Relaxed structures: WMoS3Se

In a sheet of WMoS3Se, a fraction x of the Mo atoms was replaced by Re. Every composition used one cell of 12 atoms with 2 of these sites, and the atoms and the in-plane lattice relaxed.

A sheet of WMoS3Se, relaxed in N12 (VASP):
12
Lattice="-5.448 -3.147 0 5.448 -3.147 0 0 0 16.3187" pbc="T T F"
Se 0.907 -4.72 6.523
Se 0.907 -1.573 6.523
S -1.818 -3.147 6.696
S 3.63 -3.147 6.696
W -2.715 -4.72 8.242
Mo -0.008 -3.147 8.237
Mo 5.44 -3.147 8.237
W -2.715 -1.573 8.242
S 0.911 -4.72 9.766
S -1.818 -3.147 9.795
S 3.63 -3.147 9.795
S 0.911 -1.573 9.766

A sheet of W2ReMoS6Se2, relaxed in r2SCAN (our DFT code):
12
Lattice="-5.5933 -3.2007 0 5.5933 -3.2007 0 0 0 16.2713" pbc="T T F"
Se 0.941 -4.832 6.539
Se 0.941 -1.569 6.539
S 3.706 -3.201 6.616
S -1.847 -3.201 6.677
W -2.727 -4.826 8.217
Mo -0.011 -3.201 8.215
Re 5.447 -3.201 8.214
W -2.727 -1.576 8.217
S 0.939 -4.848 9.694
S 0.939 -1.554 9.694
S -1.849 -3.201 9.771
S 3.706 -3.201 9.824

A sheet of W2ReMoS6Se2, relaxed in PBEsol (our DFT code):
12
Lattice="-5.5091 -3.1477 0 5.5091 -3.1477 0 0 0 16.2713" pbc="T T F"
Se 0.927 -4.75 6.523
Se 0.927 -1.545 6.523
S 3.646 -3.148 6.585
S -1.814 -3.148 6.666
W -2.685 -4.751 8.218
Mo -0.005 -3.148 8.217
Re 5.354 -3.148 8.217
W -2.685 -1.544 8.218
S 0.924 -4.77 9.708
S 0.924 -1.526 9.708
S -1.817 -3.148 9.78
S 3.648 -3.148 9.853

A sheet of W2ReMoS6Se2, relaxed in N12 (VASP):
12
Lattice="-5.4598 -3.123 0 5.4598 -3.123 0 0 0 16.2713" pbc="T T F"
Se 0.918 -4.71 6.521
Se 0.918 -1.536 6.521
S 3.62 -3.123 6.605
S -1.801 -3.123 6.669
W -2.669 -4.707 8.219
Mo -0.007 -3.123 8.218
Re 5.323 -3.123 8.22
W -2.669 -1.539 8.219
S 0.915 -4.73 9.707
S 0.915 -1.516 9.707
S -1.804 -3.123 9.778
S 3.621 -3.123 9.834

A sheet of WReS3Se, relaxed in r2SCAN (our DFT code):
12
Lattice="-5.6235 -3.1769 0 5.6235 -3.1769 0 0 0 16.2645" pbc="T T F"
Se 0.953 -4.765 6.569
S -1.88 -3.177 6.608
S 3.744 -3.177 6.608
Se 0.953 -1.588 6.569
W -2.68 -4.765 8.216
Re -0.146 -3.177 8.213
Re 5.478 -3.177 8.213
W -2.68 -1.588 8.216
S 0.945 -4.765 9.65
S 0.945 -1.588 9.65
S -1.879 -3.177 9.831
S 3.744 -3.177 9.831

A sheet of WReS3Se, relaxed in N12 (VASP):
12
Lattice="-5.4691 -3.0973 0 5.4691 -3.0973 0 0 0 16.2645" pbc="T T F"
Se 0.928 -4.646 6.537
Se 0.928 -1.549 6.537
S -1.826 -3.097 6.598
S 3.643 -3.097 6.598
W -2.622 -4.646 8.219
Re -0.127 -3.097 8.22
Re 5.342 -3.097 8.22
W -2.622 -1.549 8.219
S 0.917 -4.646 9.672
S 0.917 -1.549 9.672
S -1.826 -3.097 9.841
S 3.643 -3.097 9.841
